Crystal record: Hf5ZrN2 (C2)

Hf5ZrN2 was modelled from Zr3O (R-3c) by replacing 83.3% of the Zr by Hf in an ordered pattern, then replacing O by N.

VASP relaxed the cell in r2SCAN, with PBE PAW potentials (N, Zr_sv, Hf_pv), a 520 eV cutoff, Gaussian smearing of 0.1 eV. That geometry also served for BEEF-vdW (VASP). A copy was also relaxed with PBEsol (VASP) and the machine-learned potential SevenNet-0.

Computing times, on virtual CPUs of a shared Intel Xeon server
Method | k-points | One run
r2SCAN (VASP) | 8×8×8 | not given
r2SCAN (GPAW) | 8×8×8 | 24 min on 8 CPUs
PBEsol (VASP) | 8×8×8 | not given
BEEF-vdW (VASP) | 8×8×8 | not given
SevenNet-0 | n/a | under 1 s on 1 CPU
One run is the wall time to compute the 8-atom cell from scratch, at fixed geometry with those k-points, plus any analysis of its bands, orbitals and charges, which differs between methods.

BEEF-vdW is a GGA with nonlocal correlation for dispersion forces, fitted with surface chemistry in mind. The density of states is a broadened average over interpolated bands, and can be 20% or more from the value at the Fermi level itself.

Method | Formation energy (eV/atom) | Volume per atom (Å³) | Bulk modulus (GPa) | Density of states at E_F (states/eV per atom)
r2SCAN | −1.075 | 17.39 | n/a | 0.64
PBEsol | −1.058 | 16.99 | n/a | 0.71
SevenNet-0 | −1.005 | 17.74 | 160 | n/a
BEEF-vdW | n/a | n/a | n/a | 0.71

It has no band gap in r2SCAN, and the states at the Fermi level are mainly Hf d.

At 0 K, SevenNet-0 finds no imaginary vibration in a supercell of 64 atoms.

The crystal is monoclinic, C2 (No. 5), with a = 9.682 Å, b = 5.546 Å, c = 6.084 Å, β = 121.6°. Its sites are N 4c (0.252, 0.252, 0.253); Hf 4c (0.173, 0.425, 0.499), 4c (0.327, 0.075, 0.002), 2b (0, 0.906, 1/2); Zr 2a (0, 0.091, 0).